Relaxed structures: LiZrCoSi

The Li and Co atoms of LiZrCoSi were arranged in different patterns on the sites that they share. All patterns used one cell of 16 atoms with 8 of these sites, and the atoms and the lattice relaxed.

LiZrCoSi (F-43m), relaxed in r2SCAN (VASP):
{"group": "F-43m", "cell": {"a": 5.941}, "sites": [["Co", "4b", 0, 0, 0.5], ["Li", "4a", 0, 0, 0], ["Si", "4c", 0.25, 0.25, 0.25], ["Zr", "4d", 0.25, 0.25, 0.75]]}

LiZrCoSi (P42/mmc), spin-polarized, relaxed in r2SCAN (VASP):
{"group": "P4_2/mmc", "cell": {"a": 4.204, "c": 6.094}, "sites": [["Co", "2f", 0.5, 0.5, 0.25], ["Li", "2e", 0, 0, 0.25], ["Si", "2c", 0, 0.5, 0], ["Zr", "2d", 0, 0.5, 0.5]]}

LiZrCoSi (P42/mmc), spin-polarized, relaxed in PBEsol (GPAW):
{"group": "P4_2/mmc", "cell": {"a": 4.19, "c": 6.029}, "sites": [["Co", "2f", 0.5, 0.5, 0.25], ["Li", "2e", 0, 0, 0.25], ["Si", "2c", 0, 0.5, 0], ["Zr", "2d", 0, 0.5, 0.5]]}

LiZrCoSi (P-43m), spin-polarized, relaxed in PBEsol (GPAW):
{"group": "P-43m", "cell": {"a": 5.952}, "sites": [["Co", "1b", 0.5, 0.5, 0.5], ["Co", "3c", 0, 0.5, 0.5], ["Li", "1a", 0, 0, 0], ["Li", "3d", 0, 0, 0.5], ["Si", "4e", 0.2569, 0.2569, 0.7431], ["Zr", "4e", 0.2479, 0.2479, 0.2479]]}

LiZrCoSi (P4/nmm), spin-polarized, relaxed in r2SCAN (VASP):
{"group": "P4/nmm", "origin": 2, "cell": {"a": 4.228, "c": 6.074}, "sites": [["Co", "2b", 0.25, 0.75, 0.5], ["Li", "2a", 0.25, 0.75, 0], ["Si", "2c", 0.25, 0.25, 0.2643], ["Zr", "2c", 0.25, 0.25, 0.751]]}

LiZrCoSi (P4/nmm), spin-polarized, relaxed in PBEsol (GPAW):
{"group": "P4/nmm", "origin": 2, "cell": {"a": 4.183, "c": 6.085}, "sites": [["Co", "2b", 0.25, 0.75, 0.5], ["Li", "2a", 0.25, 0.75, 0], ["Si", "2c", 0.25, 0.25, 0.2654], ["Zr", "2c", 0.25, 0.25, 0.7516]]}
